Relaxed structures: TiTa3

In TiTa3, every Ta atom was replaced by V, Zr or Hf. Each began in the structure of TiTa3, and the atoms and the lattice relaxed within its symmetry.

TiTa3 (P4/mmm), relaxed in PBEsol (our DFT code):
{"group": "P4/mmm", "cell": {"a": 4.617, "c": 3.25}, "sites": [["Ta", "1c", 0.5, 0.5, 0], ["Ta", "2e", 0, 0.5, 0.5], ["Ti", "1a", 0, 0, 0]]}

TiTa3 (P4/mmm), relaxed in vdW-DF3-opt1 (Quantum ESPRESSO):
{"group": "P4/mmm", "cell": {"a": 4.619, "c": 3.25}, "sites": [["Ta", "1c", 0.5, 0.5, 0], ["Ta", "2e", 0, 0.5, 0.5], ["Ti", "1a", 0, 0, 0]]}

TiTa3 (P4/mmm), relaxed in WC (Quantum ESPRESSO):
{"group": "P4/mmm", "cell": {"a": 4.621, "c": 3.256}, "sites": [["Ta", "1c", 0.5, 0.5, 0], ["Ta", "2e", 0, 0.5, 0.5], ["Ti", "1a", 0, 0, 0]]}

TiV3 (P4/mmm), relaxed in vdW-DF3-opt1 (Quantum ESPRESSO):
{"group": "P4/mmm", "cell": {"a": 4.275, "c": 3.012}, "sites": [["Ti", "1a", 0, 0, 0], ["V", "1c", 0.5, 0.5, 0], ["V", "2e", 0, 0.5, 0.5]]}

TiV3 (P4/mmm), relaxed in WC (Quantum ESPRESSO):
{"group": "P4/mmm", "cell": {"a": 4.276, "c": 3.016}, "sites": [["Ti", "1a", 0, 0, 0], ["V", "1c", 0.5, 0.5, 0], ["V", "2e", 0, 0.5, 0.5]]}

TiZr3 (Pm-3m), relaxed in vdW-DF3-opt1 (Quantum ESPRESSO):
{"group": "Pm-3m", "cell": {"a": 4.375}, "sites": [["Ti", "1a", 0, 0, 0], ["Zr", "3c", 0, 0.5, 0.5]]}

TiZr3 (started in Pm-3m), relaxed in WC (Quantum ESPRESSO):
{"group": "P4/mmm", "cell": {"a": 4.378, "c": 4.374}, "sites": [["Ti", "1a", 0, 0, 0], ["Zr", "1c", 0.5, 0.5, 0], ["Zr", "2e", 0, 0.5, 0.5]]}

TiZr3 (started in Pm-3m), relaxed in r2SCAN (our DFT code):
{"group": "P4/mmm", "cell": {"a": 4.44, "c": 4.428}, "sites": [["Ti", "1a", 0, 0, 0], ["Zr", "1c", 0.5, 0.5, 0], ["Zr", "2e", 0, 0.5, 0.5]]}

TiHf3 (P4/mmm), unstable to distortion according to a learned potential, relaxed in PBEsol (our DFT code):
{"group": "P4/mmm", "cell": {"a": 5.112, "c": 3.089}, "sites": [["Hf", "1c", 0.5, 0.5, 0], ["Hf", "2e", 0, 0.5, 0.5], ["Ti", "1a", 0, 0, 0]]}

TiHf3 (P4/mmm), unstable to distortion according to a learned potential, relaxed in vdW-DF3-opt1 (Quantum ESPRESSO):
{"group": "P4/mmm", "cell": {"a": 5.111, "c": 3.082}, "sites": [["Hf", "1c", 0.5, 0.5, 0], ["Hf", "2e", 0, 0.5, 0.5], ["Ti", "1a", 0, 0, 0]]}

TiHf3 (P4/mmm), unstable to distortion according to a learned potential, relaxed in WC (Quantum ESPRESSO):
{"group": "P4/mmm", "cell": {"a": 5.116, "c": 3.106}, "sites": [["Hf", "1c", 0.5, 0.5, 0], ["Hf", "2e", 0, 0.5, 0.5], ["Ti", "1a", 0, 0, 0]]}

TiHf3 (P4/mmm), unstable to distortion according to a learned potential, relaxed in r2SCAN (our DFT code):
{"group": "P4/mmm", "cell": {"a": 5.143, "c": 3.171}, "sites": [["Hf", "1c", 0.5, 0.5, 0], ["Hf", "2e", 0, 0.5, 0.5], ["Ti", "1a", 0, 0, 0]]}

TiZr3 (P4/mmm), held on the lattice of TiTa3, relaxed in PBEsol (our DFT code):
{"group": "P4/mmm", "cell": {"a": 4.617, "c": 3.25}, "sites": [["Ti", "1a", 0, 0, 0], ["Zr", "1c", 0.5, 0.5, 0], ["Zr", "2e", 0, 0.5, 0.5]]}

TiZr3 (P4/mmm), held on the lattice of TiTa3, relaxed in vdW-DF3-opt1 (Quantum ESPRESSO):
{"group": "P4/mmm", "cell": {"a": 4.619, "c": 3.251}, "sites": [["Ti", "1a", 0, 0, 0], ["Zr", "1c", 0.5, 0.5, 0], ["Zr", "2e", 0, 0.5, 0.5]]}

TiZr3 (P4/mmm), held on the lattice of TiTa3, relaxed in WC (Quantum ESPRESSO):
{"group": "P4/mmm", "cell": {"a": 4.621, "c": 3.256}, "sites": [["Ti", "1a", 0, 0, 0], ["Zr", "1c", 0.5, 0.5, 0], ["Zr", "2e", 0, 0.5, 0.5]]}

TiZr3 (P4/mmm), held on the lattice of TiTa3, relaxed in r2SCAN (our DFT code):
{"group": "P4/mmm", "cell": {"a": 4.654, "c": 3.277}, "sites": [["Ti", "1a", 0, 0, 0], ["Zr", "1c", 0.5, 0.5, 0], ["Zr", "2e", 0, 0.5, 0.5]]}
